Computed properties of BaPbTiSnO6 (Imm2)

This crystal was built from Pb2TiSnO6 (I4mm; itself made from PbTiO3 by substitution) by replacing 50% of the Pb by Ba in an ordered pattern.

How was it computed?
PBE: plane-wave DFT (VASP), gave the structure
PBE0: hybrid DFT (VASP), at the PBE geometry
MACE-MPA-0: machine-learned potential, relaxed for itself

Computing times, on virtual CPUs of a shared server
Method | k-points | One run
PBE (VASP) | 6×6×6 | 5.5 min on 1 CPU
revTPSS (VASP) | 6×6×6 | 3.8 min on 4 CPUs
PBE0 (VASP) | 3×3×3 | 8.7 min on 8 CPUs
MACE-MPA-0 | n/a | under 1 s on 1 CPU
One run is the wall time to compute the 10-atom cell from scratch, at fixed geometry with those k-points, plus any analysis of its bands, orbitals and charges, which differs between methods.

The PBE0 k-mesh misses a band edge, which was reached by a step of 0.45 eV along the PBE bands. Spin-orbit coupling is left out of the properties listed below, though the crystal holds Pb.

Where are the atoms?
Orthorhombic, Imm2 (No. 44), with a = 5.516 Å, b = 5.572 Å, c = 9.850 Å
O 8e (0.250, 0.257, 0.256), 2a (0, 0, 0.528), 2a (0, 0, 0.996)
Ti 2a (0, 0, 0.706)
Sn 2a (0, 0, 0.196)
Ba 2b (1/2, 0, 0.448)
Pb 2b (0, 1/2, 0.414)

Ba has 8 O at 2.75 to 2.87 Å; Ti has 5 O at 1.75 to 1.99 Å; Sn has 5 O at 1.97 to 2.07 Å.

What does the calculation predict?
Band gap (eV): PBE gives 2.48, PBE0 gives 4.49
Formation energy (eV/atom): PBE gives −2.242, MACE-MPA-0 gives −2.374
Volume per atom (Å³): PBE gives 15.14, MACE-MPA-0 gives 15.19
Bulk modulus (GPa): PBE gives 56, MACE-MPA-0 gives 61
Harmonic-mean hole mass (m_e): PBE gives 1.04
Mean electronic permittivity: PBE gives 5.13
Shear modulus (GPa): PBE gives 26, MACE-MPA-0 gives 34
Debye temperature from elasticity (K): PBE gives 267, MACE-MPA-0 gives 304

In PBE the gap is nearly direct; the valence edge is mainly O p and Pb s.

What is known of its stability?
At 0 K, PBE finds no imaginary vibration at the zone centre.